Relaxed structures: BiVO4

Biaxial strain was applied to BiVO4 in the (001) plane. Positive strain is tensile. The atoms and the rest of the lattice relaxed, so that the only stress is the imposed one.

BiVO4 (I41/amd), -2.4% biaxial strain in the (001) plane, relaxed in PBE (GPAW):
{"group": "I4_1/amd", "origin": 2, "cell": {"a": 7.216, "c": 6.586}, "sites": [["Bi", "4a", 0, 0.25, 0.875], ["O", "16h", 0, 0.067, 0.2068], ["V", "4b", 0, 0.25, 0.375]]}

BiVO4 (I41/amd), -1.2% biaxial strain in the (001) plane, relaxed in PBE (GPAW):
{"group": "I4_1/amd", "origin": 2, "cell": {"a": 7.305, "c": 6.528}, "sites": [["Bi", "4a", 0, 0.25, 0.875], ["O", "16h", 0, 0.0681, 0.2061], ["V", "4b", 0, 0.25, 0.375]]}

BiVO4 (I41/amd), +1.2% biaxial strain in the (001) plane, relaxed in PBE (GPAW):
{"group": "I4_1/amd", "origin": 2, "cell": {"a": 7.483, "c": 6.43}, "sites": [["Bi", "4a", 0, 0.25, 0.875], ["O", "16h", 0, 0.0707, 0.2046], ["V", "4b", 0, 0.25, 0.375]]}

BiVO4 (I41/amd), +2.4% biaxial strain in the (001) plane, relaxed in PBE (GPAW):
{"group": "I4_1/amd", "origin": 2, "cell": {"a": 7.571, "c": 6.388}, "sites": [["Bi", "4a", 0, 0.25, 0.875], ["O", "16h", 0, 0.0723, 0.2038], ["V", "4b", 0, 0.25, 0.375]]}

BiVO4 (I41/amd), +2.4% biaxial strain in the (001) plane, other dimensions held, relaxed in PBE (GPAW):
{"group": "I4_1/amd", "origin": 2, "cell": {"a": 7.571, "c": 6.477}, "sites": [["Bi", "4a", 0, 0.25, 0.875], ["O", "16h", 0, 0.0726, 0.2046], ["V", "4b", 0, 0.25, 0.375]]}
